Relaxed structures: Pd

Films of Pd with (111) faces were cut to different thicknesses. Each has the bulk's composition, and bare surfaces. The in-plane lattice was held at the bulk's, and all atoms relaxed.

The (111) surface of Pd (Fm-3m), 6.8 Å film, relaxed in PBE (VASP):
3
Lattice="2.787 0 0 -1.3935 2.4136 0 0 0 17.5525" pbc="T T F"
Pd 1.393 0.805 6.497
Pd 0 1.609 8.776
Pd 0 0 11.056

The (111) surface of Pd (Fm-3m), 11.4 Å film, relaxed in PBE (VASP):
5
Lattice="2.787 0 0 -1.3935 2.4136 0 0 0 22.105" pbc="T T F"
Pd 1.393 0.805 6.506
Pd 0 1.609 8.788
Pd 0 0 11.052
Pd 1.393 0.805 13.317
Pd 0 1.609 15.599

The (111) surface of Pd (Fm-3m), 15.9 Å film, relaxed in PBE (VASP):
7
Lattice="2.787 0 0 -1.3935 2.4136 0 0 0 26.6575" pbc="T T F"
Pd 1.393 0.805 6.505
Pd 0 1.609 8.789
Pd 0 0 11.058
Pd 1.393 0.805 13.329
Pd 0 1.609 15.6
Pd 0 0 17.868
Pd 1.393 0.805 20.153

The (111) surface of Pd (Fm-3m), 20.5 Å film, relaxed in PBE (VASP):
9
Lattice="2.787 0 0 -1.3935 2.4136 0 0 0 31.21" pbc="T T F"
Pd 1.393 0.805 6.503
Pd 0 1.609 8.787
Pd 0 0 11.057
Pd 1.393 0.805 13.33
Pd 0 1.609 15.605
Pd 0 0 17.88
Pd 1.393 0.805 20.153
Pd 0 1.609 22.423
Pd 0 0 24.707
